Relaxed structures: Ta

In pure Ta, every Ta atom was replaced by Ti, Nb, Mo or Au. Each began in the structure of Ta, and the atoms and the lattice relaxed within its symmetry.

Ta (Im-3m), relaxed in LDA (GPAW):
{"group": "Im-3m", "cell": {"a": 3.252}, "sites": [["Ta", "2a", 0, 0, 0]]}

Ti (Im-3m), unstable to distortion according to a learned potential, relaxed in LDA (GPAW):
{"group": "Im-3m", "cell": {"a": 3.164}, "sites": [["Ti", "2a", 0, 0, 0]]}

Mo (Im-3m), relaxed in LDA (GPAW):
{"group": "Im-3m", "cell": {"a": 3.106}, "sites": [["Mo", "2a", 0, 0, 0]]}
